Y4PdPtN4 (Cmmm)

Y4PdPtN4 was modelled from La2PtN2 (I4/mmm) by replacing 50% of the Pt by Pd in an ordered pattern, then replacing La by Y.

r2SCAN: meta-GGA DFT (VASP), gave the structure
PBEsol: plane-wave DFT (VASP), relaxed for itself
PET-OMat-S: machine-learned potential, relaxed for itself

Computing times, on virtual CPUs of a shared Intel Xeon server
Method | k-points | One run
r2SCAN (VASP) | 6×6×6 | 2.3 min on 4 CPUs
PBEsol (VASP) | 6×6×6 | 69 s on 4 CPUs
TASK (VASP) | 6×6×6 | 3.4 min on 2 CPUs
HSE06 (VASP) | 6×6×6 | 30 min on 16 CPUs
PET-OMat-S | n/a | under 1 s on 1 CPU
One run is the wall time to compute the 10-atom cell from scratch, at fixed geometry with those k-points, plus any analysis of its bands, orbitals and charges, which differs between methods. HSE06 (VASP) takes its exact exchange from every second k-point along each axis.

The density of states is a broadened average over interpolated bands, and can be 20% or more from the value at the Fermi level itself.

data_Y4PdPtN4
_symmetry_space_group_name_H-M 'Cmmm'
_symmetry_Int_Tables_number 65
_cell_length_a 4.859
_cell_length_b 12.758
_cell_length_c 4.859
_cell_angle_alpha 90
_cell_angle_beta 90
_cell_angle_gamma 90
loop_
_atom_site_label
_atom_site_fract_x
_atom_site_fract_y
_atom_site_fract_z
N1 0 0.1651 0
N2 0 0.3353 0.5
Y1 0 0.3452 0
Y2 0 0.155 0.5
Pd1 0 0 0
Pt1 0 0.5 0.5

At 0 K, PET-OMat-S finds no imaginary vibration in a supercell of 80 atoms.

Method | Formation energy (eV/atom) | Volume per atom (Å³) | Bulk modulus (GPa) | Density of states at E_F (states/eV per atom)
r2SCAN | −1.649 | 15.06 | n/a | 0.04
PBEsol | −1.548 | 14.66 | n/a | 0.10
PET-OMat-S | −1.460 | 15.18 | 145 | n/a

It has no band gap in r2SCAN. It has none in HSE06 either.